ScHS2 (Cmc21)

The starting structure is that of HAlO2 (Cmc2_1), with Al replaced by Sc and O replaced by S.

How was it computed?
VASP relaxed the cell in PBE+D3(BJ), with PBE PAW potentials (H, S, Sc_sv), a 520 eV cutoff, Gaussian smearing of 0.02 eV. That geometry also served for LDA (GPAW). A copy was also relaxed with the machine-learned potential PET-OMat-S+D3(BJ).

Computing times, on virtual CPUs of a shared server
Method | k-points | One run
PBE+D3(BJ) (VASP) | 7×5×7 | not given
LDA (GPAW) | 7×5×7 | 3.5 min on 2 CPUs
PET-OMat-S+D3(BJ) | n/a | under 1 s on 1 CPU
One run is the wall time to compute the 8-atom cell from scratch, at fixed geometry with those k-points, plus any analysis of its bands, orbitals and charges, which differs between methods.

A machine-learned potential finds that this structure, once disturbed, distorts and gains at least 16 meV per atom. The formation energy's elemental references include the S8 molecule. In PBE+D3(BJ), the conduction edge lies off the points of symmetry and was only roughly located, which at times puts the electron mass 10% or more off.

What does the calculation predict?
Band gap (eV): PBE+D3(BJ) gives 1.10, LDA gives 0.95
Formation energy (eV/atom): PBE+D3(BJ) gives −1.327, PET-OMat-S+D3(BJ) gives −1.339
Volume per atom (Å³): PBE+D3(BJ) gives 18.88, PET-OMat-S+D3(BJ) gives 19.03
Harmonic-mean electron mass (m_e): PBE+D3(BJ) gives 0.683
Harmonic-mean hole mass (m_e): PBE+D3(BJ) gives 0.53

In PBE+D3(BJ) the gap is indirect; the valence edge is mainly S p; the conduction edge is mainly Sc d.

What is known of its stability?
At 0 K, PET-OMat-S+D3(BJ) finds it unstable against strain.

Where are the atoms?
data_ScHS2
_symmetry_space_group_name_H-M 'Cmc21'
_symmetry_Int_Tables_number 36
_cell_length_a 3.719
_cell_length_b 15.978
_cell_length_c 5.085
_cell_angle_alpha 90
_cell_angle_beta 90
_cell_angle_gamma 90
loop_
_atom_site_label
_atom_site_fract_x
_atom_site_fract_y
_atom_site_fract_z
H1 0 0.0407 0.9608
S1 0 0.6969 0.2526
S2 0 0.0785 0.7198
Sc1 0 0.311 0.2556

Sc has 6 S at 2.53 to 2.60 Å.